Rh3Bi2Se2 (C2/m)

The starting structure is a calculated one from the Materials Cloud three-dimensional crystals database, as copied in the data set Massive Atomic Diversity.

r2SCAN: meta-GGA DFT (our DFT code), gave the structure
PBEsol: plane-wave DFT (our DFT code), relaxed for itself
r2SCAN+SOC: meta-GGA DFT (our DFT code), at the r2SCAN geometry

Computing times, on virtual CPUs of a shared AMD EPYC server
Method | k-points | One run
r2SCAN (our DFT code) | 5×5×5 | 1.8 min on 2 CPUs
r2SCAN (VASP) | 5×5×5 | not given
PBEsol (our DFT code) | 5×5×5 | 2 min on 1 CPU
r2SCAN+SOC (our DFT code) | 5×5×5 | 3.6 min on 12 CPUs
rMGGAC (VASP) | 5×5×5 | not given
HISS (our DFT code) | 5×5×5 | 2.9 min on 12 CPUs
HSE06 (our DFT code) | 5×5×5 | 1.8 min on 12 CPUs
One run is the wall time to compute the 14-atom cell from scratch, at fixed geometry with those k-points, plus any analysis of its bands, orbitals and charges, which differs between methods.

The density of states is a broadened average over interpolated bands, and can be 20% or more from the value at the Fermi level itself. The k-mesh alone can make changes of about 3% in the density of states, so its trend here is hardly resolved. A review of the runs doubts the density of states from HSE06 (our DFT code) and HISS (our DFT code), as this method may have relaxed the cell to another structure than the given one.

The crystal is monoclinic (C2/m). Its primitive cell in fractional coordinates:
a, b, c = 7.113, 7.113, 8.354 Å; α, β, γ = 123.06°, 123.06°, 72.5°
Se 0.9384 0.4975 0.6828
Se 0.0616 0.5025 0.3172
Se 0.5025 0.0616 0.3172
Se 0.4975 0.9384 0.6828
Rh 0 0.5 0
Rh 0.5 0 0
Rh 0.7609 0.2391 0
Rh 0.2391 0.7609 0
Rh 0.2547 0.2547 0.7684
Rh 0.7453 0.7453 0.2316
Bi 0.009 0.009 0.7623
Bi 0.991 0.991 0.2377
Bi 0.4848 0.4848 0.2132
Bi 0.5152 0.5152 0.7868

At 0 K, PBEsol finds no imaginary vibration at the zone centre.

Property | Method and value
Formation energy (eV/atom) | r2SCAN gives −0.368, PBEsol gives −0.352
Bulk modulus (GPa) | PBEsol gives 75
Density of states within 0.4 eV of E_F (states/eV per atom) | r2SCAN gives 0.47, PBEsol gives 0.50, r2SCAN+SOC gives 0.51
Shear modulus (GPa) | PBEsol gives 30

The hybrid HISS in our DFT code disagrees on the density of states within 0.4 eV of E_F, giving 0.23 states/eV per atom. The hybrid HSE06 in our DFT code disagrees on the density of states within 0.4 eV of E_F, giving 0.26 states/eV per atom.